Relaxed structures: In2Al2PAs3

One point defect at a time was put into In2Al2PAs3: Al-on-P antisite; As vacancy (site 1 of 2); Al interstitial. The perfect cell has 32 atoms. Its lattice was held, and the atoms relaxed.

A neutral Al-on-P antisite in In2Al2PAs3 (Amm2), 32-atom cell, relaxed in r2SCAN:
{"group": "Imm2", "cell": {"a": 8.258, "b": 16.466, "c": 11.685}, "sites": [["Al", "2a", 0, 0, 0.024], ["Al", "4d", 0, 0.1248, 0.625], ["Al", "4d", 0, 0.1375, 0.122], ["Al", "4d", 0, 0.373, 0.628], ["Al", "4d", 0, 0.3779, 0.1178], ["As", "2a", 0, 0, 0.51], ["As", "2b", 0, 0.5, 0.5149], ["As", "4d", 0, 0.25, 0.5101], ["As", "8e", 0.2478, 0.3749, 0.2371], ["As", "8e", 0.2493, 0.1267, 0.2402], ["In", "4c", 0.2477, 0.5, 0.3747], ["In", "4c", 0.2479, 0.5, 0.8753], ["In", "8e", 0.2453, 0.2485, 0.8777], ["P", "2b", 0, 0.5, 0.0073], ["P", "4d", 0, 0.2563, 0.0092]]}

A neutral Al-on-P antisite in In2Al2PAs3 (Amm2), 32-atom cell, relaxed in PBEsol:
{"group": "Imm2", "cell": {"a": 8.244, "b": 16.443, "c": 11.633}, "sites": [["Al", "2b", 0, 0.5, 0.0246], ["Al", "4d", 0, 0.1219, 0.1176], ["Al", "4d", 0, 0.1269, 0.6278], ["Al", "4d", 0, 0.3622, 0.1217], ["Al", "4d", 0, 0.3751, 0.6253], ["As", "2a", 0, 0, 0.5144], ["As", "2b", 0, 0.5, 0.51], ["As", "4d", 0, 0.2501, 0.5097], ["As", "8e", 0.2475, 0.1251, 0.2375], ["As", "8e", 0.2489, 0.3734, 0.2403], ["In", "4c", 0.2479, 0, 0.8754], ["In", "4c", 0.2492, 0, 0.3752], ["In", "8e", 0.2452, 0.2514, 0.8777], ["P", "2a", 0, 0, 0.0066], ["P", "4d", 0, 0.2434, 0.0085]]}

A neutral As vacancy (site 1 of 2) in In2Al2PAs3 (Amm2), 32-atom cell, relaxed in r2SCAN:
31
Lattice="0 -8.258 0 8.2332 -4.129 5.8425 -8.2332 4.129 5.8425" pbc="T T T"
In -0.043 -6.2 1.36
In 0.524 -1.974 1.526
As -2.054 -6.188 3.031
As 2.058 -6.181 2.952
As -1.805 -2.067 3.015
Al 2.058 -8.179 4.364
Al -6.175 -4.075 4.414
Al -2.051 -4.125 4.413
Al 6.167 -4.125 4.413
Al -2.057 -0.003 4.365
Al 2.058 -4.439 4.635
As 4.106 -8.266 5.702
P -0.012 -4.154 5.742
P 4.129 -4.154 5.742
P -4.128 -4.129 5.7
As 0.011 -0.008 5.702
As -4.13 0.068 5.724
In -4.074 -2.071 7.203
In -0.125 -6.193 7.327
In 4.242 -6.193 7.327
In 0.024 -2.096 7.29
In 4.093 -2.096 7.29
In -4.641 2.155 7.368
As 2.058 -6.19 8.827
As -2.312 -6.196 8.857
As -2.063 -2.059 8.873
As 2.058 -2.051 8.914
Al 2.058 -4.158 10.207
Al -2.06 -4.132 10.208
P 0.011 -8.258 11.543
As 0.013 -4.061 11.566

A neutral As vacancy (site 1 of 2) in In2Al2PAs3 (Amm2), 32-atom cell, relaxed in PBEsol:
31
Lattice="0 -8.2444 0 8.2215 -4.1222 5.8163 -8.2215 4.1222 5.8163" pbc="T T T"
In -0.047 -6.17 1.334
In 0.488 -1.931 1.649
As 2.055 -6.191 2.904
As -2.056 -6.178 3.003
As -1.881 -2.064 3.011
Al 2.055 -8.274 4.195
Al -6.166 -4.075 4.414
Al -2.078 -4.131 4.401
Al 6.189 -4.131 4.401
Al -6.166 -0.004 4.362
Al -2.087 0.007 4.357
Al 2.055 -4.469 4.601
As 4.079 -8.276 5.62
As 0.032 -0.031 5.62
P -4.131 -4.139 5.711
P -0.015 -4.145 5.7
P 4.126 -4.145 5.7
As -4.138 0.132 5.745
In -4.064 -2.047 7.15
In 0.026 -2.089 7.24
In 4.085 -2.089 7.24
In -0.082 -6.205 7.254
In 4.193 -6.205 7.254
In -4.599 2.192 7.465
As -2.23 -6.186 8.828
As 2.055 -6.173 8.802
As -2.055 -2.055 8.819
As 2.055 -2.038 8.862
Al -2.023 -4.115 10.173
P 0.021 -0.017 11.528
As 0.028 -3.99 11.561

A neutral Al interstitial in In2Al2PAs3 (Amm2), 32-atom cell, relaxed in r2SCAN:
{"group": "Imm2", "cell": {"a": 8.258, "b": 16.466, "c": 11.685}, "sites": [["Al", "2a", 0, 0, 0.1063], ["Al", "2a", 0, 0, 0.6283], ["Al", "2a", 0, 0, 0.8785], ["Al", "2b", 0, 0.5, 0.1128], ["Al", "2b", 0, 0.5, 0.6287], ["Al", "4d", 0, 0.2477, 0.6278], ["Al", "4d", 0, 0.2614, 0.1193], ["As", "4c", 0.2434, 0, 0.2331], ["As", "4c", 0.2437, 0.5, 0.2431], ["As", "4d", 0, 0.1239, 0.5114], ["As", "4d", 0, 0.3741, 0.5161], ["As", "8e", 0.2471, 0.2503, 0.2379], ["In", "8e", 0.2499, 0.1318, 0.883], ["In", "8e", 0.2499, 0.1232, 0.3736], ["P", "4d", 0, 0.1367, 0.0169], ["P", "4d", 0, 0.3795, 0.0031]]}

A neutral Al interstitial in In2Al2PAs3 (Amm2), 32-atom cell, relaxed in PBEsol:
{"group": "Imm2", "cell": {"a": 8.244, "b": 16.443, "c": 11.633}, "sites": [["Al", "2a", 0, 0, 0.111], ["Al", "2a", 0, 0, 0.6292], ["Al", "2b", 0, 0.5, 0.1109], ["Al", "2b", 0, 0.5, 0.6282], ["Al", "2b", 0, 0.5, 0.878], ["Al", "4d", 0, 0.2401, 0.1191], ["Al", "4d", 0, 0.2523, 0.628], ["As", "4c", 0.2418, 0, 0.2418], ["As", "4c", 0.2443, 0.5, 0.2351], ["As", "4d", 0, 0.1257, 0.5161], ["As", "4d", 0, 0.376, 0.5113], ["As", "8e", 0.2468, 0.2501, 0.2381], ["In", "8e", 0.249, 0.131, 0.3817], ["In", "8e", 0.2496, 0.1237, 0.8744], ["P", "4d", 0, 0.1216, 0.0028], ["P", "4d", 0, 0.3662, 0.0159]]}
